Relaxed structures: LaIrP

Films of LaIrP with (110) faces were cut to different thicknesses. Each has the bulk's composition, and bare surfaces. Indices refer to the conventional cell of the ordered crystal (I41md). The in-plane lattice was held at the bulk's, and all atoms relaxed.

The (110) surface of LaIrP (I41md), 4.4 Å film, relaxed in r2SCAN:
9
Lattice="5.8944 0 0 -2.9472 7.133 0 0 0 15.9146" pbc="T T F"
La 1.494 3.513 6.448
P 4.441 2.412 6.556
Ir -1.394 4.704 7.034
La 0 0.085 7.957
Ir 2.947 1.29 7.957
P 0 6.215 7.957
Ir 1.394 4.704 8.881
P 1.453 2.412 9.359
La 4.4 3.513 9.466

The (110) surface of LaIrP (I41md), 5.8 Å film, relaxed in r2SCAN:
12
Lattice="5.8944 0 0 -2.9472 7.133 0 0 0 17.372" pbc="T T F"
P 4.31 2.415 6.615
La 1.485 3.602 6.568
Ir -1.341 4.665 6.832
La 0.02 0.024 7.835
Ir 2.854 1.249 7.983
P 0.041 6.09 7.956
P 1.514 2.523 9.416
Ir 1.38 4.815 9.389
La -1.454 3.59 9.537
Ir 0.132 1.098 10.54
La 2.958 0.036 10.804
P 2.836 5.981 10.757

The (110) surface of LaIrP (I41md), 7.3 Å film, relaxed in r2SCAN:
15
Lattice="5.8944 0 0 -2.9472 7.133 0 0 0 18.8293" pbc="T T F"
P 4.312 2.428 6.561
La 1.426 3.578 6.621
Ir -1.276 4.673 6.64
La 0.032 0.052 7.915
Ir 2.881 1.215 7.894
P 0.026 6.039 7.978
P 1.474 2.438 9.415
La -1.474 3.584 9.415
Ir 1.474 4.9 9.415
La 2.916 0.052 10.914
Ir 0.066 1.215 10.935
P 2.921 6.039 10.851
La 1.522 3.578 12.209
Ir -1.671 4.673 12.189
P 4.529 2.428 12.269

The (110) surface of LaIrP (I41md), 8.7 Å film, relaxed in r2SCAN:
18
Lattice="5.8944 0 0 -2.9472 7.133 0 0 0 20.2866" pbc="T T F"
P 4.332 2.43 6.569
La 1.435 3.547 6.619
Ir -1.282 4.669 6.613
Ir 2.863 1.216 7.849
P -0.008 6.04 7.938
La 0.024 0.032 7.957
Ir 1.461 4.878 9.335
La -1.473 3.599 9.434
P 1.489 2.438 9.46
P 2.962 6.004 10.827
La 2.948 0.033 10.852
Ir -0.013 1.312 10.952
P 4.412 2.474 12.349
La 1.498 3.598 12.33
Ir -1.558 4.782 12.437
Ir 3.138 1.102 13.674
P -0.088 5.997 13.718
La 2.909 7.114 13.668

The (110) surface of LaIrP (I41md), 8.7 Å film, relaxed in PBEsol:
18
Lattice="5.8298 0 0 -2.9149 7.0857 0 0 0 20.2866" pbc="T T F"
P 4.312 2.401 6.593
Ir -1.282 4.639 6.639
La 1.419 3.527 6.659
Ir 2.835 1.215 7.871
La 0.022 0.037 7.988
P -0.031 6 7.978
La -1.458 3.577 9.435
Ir 1.444 4.838 9.35
P 1.483 2.424 9.471
P 2.941 5.967 10.816
La 2.914 0.034 10.852
Ir -0.013 1.295 10.936
P 4.342 2.457 12.308
La 1.479 3.579 12.299
Ir -1.537 4.758 12.416
Ir 3.09 1.096 13.648
La 2.876 7.07 13.627
P -0.06 5.944 13.694
